Crystal record: ZrCrV4C2 (C2/m)

This crystal was derived from NbV2C (Cmcm) by replacing Nb by Zr, then making a 2 + 2 superlattice of Zr and Cr (001) planes (on the ordered crystal's own axes).

Structure relaxed by r2SCAN in the program VASP. Relaxed separately: PBEsol (Quantum ESPRESSO) and the machine-learned potential SevenNet-0.

Computing times, on virtual CPUs of a shared Intel Xeon server
Method | k-points | One run
r2SCAN (VASP) | 10×10×2 | not given
PBEsol (Quantum ESPRESSO) | 10×10×2 | 6.7 min on 16 CPUs
TM (VASP) | 10×10×2 | not given
SevenNet-0 | n/a | under 1 s on 1 CPU
One run is the wall time to compute the 16-atom cell from scratch, at fixed geometry with those k-points, plus any analysis of its bands, orbitals and charges, which differs between methods.

The properties listed below are for a state with no moment on Cr. The formation energy's elemental references include diamond-cubic C. The density of states is a broadened average over interpolated bands, and can be 20% or more from the value at the Fermi level itself.

data_ZrCrV4C2
_symmetry_space_group_name_H-M 'C2/m'
_symmetry_Int_Tables_number 12
_cell_length_a 9.2
_cell_length_b 3.011
_cell_length_c 13.538
_cell_angle_alpha 90
_cell_angle_beta 93.34
_cell_angle_gamma 90
loop_
_atom_site_label
_atom_site_fract_x
_atom_site_fract_y
_atom_site_fract_z
C1 0.2373 0 0.6149
C2 0.2488 0 0.1319
V1 0.3624 0 0.4818
V2 0.6648 0 0.0312
V3 0.6844 0 0.233
V4 0.3826 0 0.3008
Cr1 0.1015 0 0.3692
Zr1 0.0326 0 0.8676

At 0 K, SevenNet-0 finds no imaginary vibration in a supercell of 64 atoms.

Method | Formation energy (eV/atom) | Volume per atom (Å³) | Bulk modulus (GPa) | Density of states within 0.4 eV of E_F (states/eV per atom)
r2SCAN | −0.250 | 11.70 | n/a | 0.63
PBEsol | −0.272 | 11.39 | n/a | 0.73
SevenNet-0 | −0.317 | 11.68 | 202 | n/a

It has no band gap in r2SCAN, and the states at the Fermi level are mainly V d and Cr d.